Relaxed structures: Mg6CuGaO8

One point defect at a time was put into Mg6CuGaO8: Mg vacancy (site 1 of 3); Cu-on-Mg antisite (site 1 of 3). The perfect cell has 32 atoms. Its lattice was held, and the atoms relaxed.

A neutral Mg vacancy (site 1 of 3) in Mg6CuGaO8 (P4/mmm), 32-atom cell, relaxed in r2SCAN (VASP):
{"group": "I4/mmm", "cell": {"a": 5.947, "c": 17.124}, "sites": [["Cu", "4c", 0, 0.5, 0], ["Ga", "4d", 0, 0.5, 0.25], ["Mg", "2b", 0, 0, 0.5], ["Mg", "4e", 0, 0, 0.2526], ["Mg", "16m", 0.2431, 0.2431, 0.1201], ["O", "4e", 0, 0, 0.1346], ["O", "4e", 0, 0, 0.3735], ["O", "8f", 0.25, 0.25, 0.25], ["O", "8g", 0, 0.5, 0.1368], ["O", "8h", 0.2383, 0.2383, 0.5]]}

A neutral Mg vacancy (site 1 of 3) in Mg6CuGaO8 (P4/mmm), 32-atom cell, relaxed in PBEsol (VASP):
{"group": "I4/mmm", "cell": {"a": 5.958, "c": 17.174}, "sites": [["Cu", "4c", 0, 0.5, 0], ["Ga", "4d", 0, 0.5, 0.25], ["Mg", "2b", 0, 0, 0.5], ["Mg", "4e", 0, 0, 0.2526], ["Mg", "16m", 0.2431, 0.2431, 0.12], ["O", "4e", 0, 0, 0.1345], ["O", "4e", 0, 0, 0.3735], ["O", "8f", 0.25, 0.25, 0.25], ["O", "8g", 0, 0.5, 0.1368], ["O", "8h", 0.2386, 0.2386, 0.5]]}

A neutral Cu-on-Mg antisite (site 1 of 3) in Mg6CuGaO8 (P4/mmm), 32-atom cell, relaxed in r2SCAN (VASP):
{"group": "I4/mmm", "cell": {"a": 5.947, "c": 17.124}, "sites": [["Cu", "2a", 0, 0, 0], ["Cu", "4c", 0, 0.5, 0], ["Ga", "4d", 0, 0.5, 0.25], ["Mg", "2b", 0, 0, 0.5], ["Mg", "4e", 0, 0, 0.2518], ["Mg", "16m", 0.2471, 0.2471, 0.1209], ["O", "4e", 0, 0, 0.1331], ["O", "4e", 0, 0, 0.3737], ["O", "8f", 0.25, 0.25, 0.25], ["O", "8g", 0, 0.5, 0.1389], ["O", "8h", 0.2423, 0.2423, 0.5]]}

A neutral Cu-on-Mg antisite (site 1 of 3) in Mg6CuGaO8 (P4/mmm), 32-atom cell, relaxed in PBEsol (VASP):
{"group": "I4/mmm", "cell": {"a": 5.958, "c": 17.174}, "sites": [["Cu", "2a", 0, 0, 0], ["Cu", "4c", 0, 0.5, 0], ["Ga", "4d", 0, 0.5, 0.25], ["Mg", "2b", 0, 0, 0.5], ["Mg", "4e", 0, 0, 0.2521], ["Mg", "16m", 0.2467, 0.2467, 0.1209], ["O", "4e", 0, 0, 0.1331], ["O", "4e", 0, 0, 0.3741], ["O", "8f", 0.25, 0.25, 0.25], ["O", "8g", 0, 0.5, 0.1391], ["O", "8h", 0.2438, 0.2438, 0.5]]}
